Relaxed structures: HfGeSi4O12

Hydrostatic pressure was applied to HfGeSi4O12. The atoms and the lattice relaxed at each pressure.

HfGeSi4O12 (C2), at 3 GPa, relaxed in PBEsol (GPAW) (doubtful):
{"group": "C2", "cell": {"a": 8.847, "b": 4.719, "c": 11.021, "beta": 90.87}, "sites": [["Ge", "2b", 0, 0.5534, 0.5], ["Hf", "2a", 0, 0.5737, 0], ["O", "4c", 0.0532, 0.3223, 0.1334], ["O", "4c", 0.0683, 0.3316, 0.6165], ["O", "4c", 0.1401, 0.7776, 0.442], ["O", "4c", 0.1639, 0.7936, 0.931], ["O", "4c", 0.2144, 0.8832, 0.211], ["O", "4c", 0.2237, 0.8841, 0.6963], ["Si", "4c", 0.2201, 0.2232, 0.1786], ["Si", "4c", 0.2338, 0.2208, 0.6627]]}

HfGeSi4O12 (C2), at 6 GPa, relaxed in PBEsol (GPAW) (doubtful):
{"group": "C2", "cell": {"a": 8.396, "b": 4.635, "c": 10.849, "beta": 93.8}, "sites": [["Ge", "2b", 0, 0.5601, 0.5], ["Hf", "2a", 0, 0.6079, 0], ["O", "4c", 0.0272, 0.3262, 0.1331], ["O", "4c", 0.0607, 0.3334, 0.6239], ["O", "4c", 0.145, 0.7869, 0.4429], ["O", "4c", 0.1818, 0.8086, 0.9341], ["O", "4c", 0.1929, 0.8662, 0.2026], ["O", "4c", 0.2254, 0.8671, 0.6951], ["Si", "4c", 0.2051, 0.2158, 0.1751], ["Si", "4c", 0.237, 0.2118, 0.6669]]}

HfGeSi4O12 (C2), at 9 GPa, relaxed in PBEsol (GPAW) (doubtful):
{"group": "C2", "cell": {"a": 7.896, "b": 4.615, "c": 10.751, "beta": 96.92}, "sites": [["Ge", "2b", 0, 0.5672, 0.5], ["Hf", "2a", 0, 0.6253, 0], ["O", "4c", 0.0024, 0.3297, 0.1323], ["O", "4c", 0.0512, 0.3352, 0.6285], ["O", "4c", 0.1504, 0.793, 0.4421], ["O", "4c", 0.1728, 0.8558, 0.1956], ["O", "4c", 0.198, 0.8207, 0.937], ["O", "4c", 0.2209, 0.8565, 0.6954], ["Si", "4c", 0.1929, 0.2098, 0.1722], ["Si", "4c", 0.2389, 0.203, 0.6712]]}
